Relaxed structures: Ga7P6Sb

In Ga7P6Sb, every P atom was replaced by N or As. Each began in the structure of Ga7P6Sb, and the atoms and the lattice relaxed within its symmetry.

Ga7N6Sb (R3m), relaxed in r2SCAN (VASP):
{"group": "R3m", "cell": {"a": 3.181, "c": 66.072}, "sites": [["Ga", "3a", 0, 0, 0.0023], ["Ga", "3a", 0, 0, 0.1209], ["Ga", "3a", 0, 0, 0.2962], ["Ga", "3a", 0, 0, 0.4144], ["Ga", "3a", 0, 0, 0.5901], ["Ga", "3a", 0, 0, 0.7083], ["Ga", "3a", 0, 0, 0.8836], ["N", "3a", 0, 0, 0.0318], ["N", "3a", 0, 0, 0.3257], ["N", "3a", 0, 0, 0.4439], ["N", "3a", 0, 0, 0.6197], ["N", "3a", 0, 0, 0.7378], ["N", "3a", 0, 0, 0.9137], ["Sb", "3a", 0, 0, 0.1618]]}

Ga7N6Sb (R3m), relaxed in PBEsol (VASP):
{"group": "R3m", "cell": {"a": 3.172, "c": 64.424}, "sites": [["Ga", "3a", 0, 0, 0.1197], ["Ga", "3a", 0, 0, 0.2911], ["Ga", "3a", 0, 0, 0.4122], ["Ga", "3a", 0, 0, 0.5841], ["Ga", "3a", 0, 0, 0.7052], ["Ga", "3a", 0, 0, 0.8767], ["Ga", "3a", 0, 0, 0.9981], ["N", "3a", 0, 0, 0.0887], ["N", "3a", 0, 0, 0.2609], ["N", "3a", 0, 0, 0.3819], ["N", "3a", 0, 0, 0.5539], ["N", "3a", 0, 0, 0.6749], ["N", "3a", 0, 0, 0.9679], ["Sb", "3a", 0, 0, 0.8346]]}

Ga7As6Sb (R3m), relaxed in r2SCAN (VASP):
{"group": "R3m", "cell": {"a": 4.058, "c": 69.61}, "sites": [["As", "3a", 0, 0, 0.1051], ["As", "3a", 0, 0, 0.2512], ["As", "3a", 0, 0, 0.3916], ["As", "3a", 0, 0, 0.5378], ["As", "3a", 0, 0, 0.6781], ["As", "3a", 0, 0, 0.9647], ["Ga", "3a", 0, 0, 0.1402], ["Ga", "3a", 0, 0, 0.2866], ["Ga", "3a", 0, 0, 0.4269], ["Ga", "3a", 0, 0, 0.5731], ["Ga", "3a", 0, 0, 0.7135], ["Ga", "3a", 0, 0, 0.8596], ["Ga", "3a", 0, 0, 0], ["Sb", "3a", 0, 0, 0.8216]]}

Ga7As6Sb (R3m), held on the lattice of Ga7P6Sb, relaxed in r2SCAN (VASP):
{"group": "R3m", "cell": {"a": 3.921, "c": 67.409}, "sites": [["As", "3a", 0, 0, 0.105], ["As", "3a", 0, 0, 0.2512], ["As", "3a", 0, 0, 0.3916], ["As", "3a", 0, 0, 0.5378], ["As", "3a", 0, 0, 0.6781], ["As", "3a", 0, 0, 0.9647], ["Ga", "3a", 0, 0, 0], ["Ga", "3a", 0, 0, 0.14], ["Ga", "3a", 0, 0, 0.2866], ["Ga", "3a", 0, 0, 0.4269], ["Ga", "3a", 0, 0, 0.5731], ["Ga", "3a", 0, 0, 0.7135], ["Ga", "3a", 0, 0, 0.8597], ["Sb", "3a", 0, 0, 0.8218]]}

Ga7As6Sb (R3m), held on the lattice of Ga7P6Sb, relaxed in PBEsol (VASP):
{"group": "R3m", "cell": {"a": 3.911, "c": 67.235}, "sites": [["As", "3a", 0, 0, 0.0353], ["As", "3a", 0, 0, 0.3219], ["As", "3a", 0, 0, 0.4621], ["As", "3a", 0, 0, 0.6085], ["As", "3a", 0, 0, 0.7487], ["As", "3a", 0, 0, 0.8951], ["Ga", "3a", 0, 0, 0.1403], ["Ga", "3a", 0, 0, 0.2866], ["Ga", "3a", 0, 0, 0.4268], ["Ga", "3a", 0, 0, 0.5732], ["Ga", "3a", 0, 0, 0.7134], ["Ga", "3a", 0, 0, 0.86], ["Ga", "3a", 0, 0, 0], ["Sb", "3a", 0, 0, 0.1781]]}
